Relaxed structures: Pd3Bi2Se2

Biaxial strain was applied to Pd3Bi2Se2 in the (010) plane. Positive strain is tensile. Indices refer to the conventional cell of the ordered crystal (C2/m). The atoms and the rest of the lattice relaxed, so that the only stress is the imposed one.

Pd3Bi2Se2 (C2/m), relaxed in PBEsol (VASP):
{"group": "C2/m", "cell": {"a": 11.699, "b": 8.398, "c": 8.386, "beta": 133.52}, "sites": [["Bi", "4i", 0.2137, 0, 0.6985], ["Bi", "4i", 0.2496, 0, 0.2594], ["Pd", "4f", 0.25, 0.25, 0.5], ["Pd", "4h", 0, 0.2794, 0.5], ["Pd", "4i", 0.0264, 0, 0.8041], ["Se", "8j", 0.0326, 0.2922, 0.8224]]}

Pd3Bi2Se2 (C2/m), +1% biaxial strain in the (010) plane, relaxed in PBEsol (VASP):
{"group": "C2/m", "cell": {"a": 11.816, "b": 8.313, "c": 8.47, "beta": 133.52}, "sites": [["Bi", "4i", 0.2104, 0, 0.6959], ["Bi", "4i", 0.2462, 0, 0.256], ["Pd", "4f", 0.25, 0.25, 0.5], ["Pd", "4h", 0, 0.2834, 0.5], ["Pd", "4i", 0.0263, 0, 0.8038], ["Se", "8j", 0.0303, 0.2948, 0.818]]}

Pd3Bi2Se2 (C2/m), +2% biaxial strain in the (010) plane, relaxed in PBEsol (VASP):
{"group": "C2/m", "cell": {"a": 11.933, "b": 8.24, "c": 8.554, "beta": 133.52}, "sites": [["Bi", "4i", 0.207, 0, 0.6929], ["Bi", "4i", 0.243, 0, 0.253], ["Pd", "4f", 0.25, 0.25, 0.5], ["Pd", "4h", 0, 0.2876, 0.5], ["Pd", "4i", 0.0263, 0, 0.8034], ["Se", "8j", 0.028, 0.2968, 0.8135]]}

Pd3Bi2Se2 (C2/m), +3% biaxial strain in the (010) plane, relaxed in PBEsol (VASP):
{"group": "C2/m", "cell": {"a": 12.05, "b": 8.175, "c": 8.638, "beta": 133.52}, "sites": [["Bi", "4i", 0.2032, 0, 0.6892], ["Bi", "4i", 0.24, 0, 0.2502], ["Pd", "4f", 0.25, 0.25, 0.5], ["Pd", "4h", 0, 0.2921, 0.5], ["Pd", "4i", 0.0258, 0, 0.8026], ["Se", "8j", 0.0257, 0.2986, 0.8092]]}

Pd3Bi2Se2 (C2/m), +3% biaxial strain in the (010) plane, other dimensions held, relaxed in PBEsol (VASP):
{"group": "C2/m", "cell": {"a": 12.05, "b": 8.398, "c": 8.638, "beta": 133.52}, "sites": [["Bi", "4i", 0.2004, 0, 0.6825], ["Bi", "4i", 0.2441, 0, 0.2566], ["Pd", "4f", 0.25, 0.25, 0.5], ["Pd", "4h", 0, 0.2893, 0.5], ["Pd", "4i", 0.0267, 0, 0.8049], ["Se", "8j", 0.0262, 0.2922, 0.8093]]}
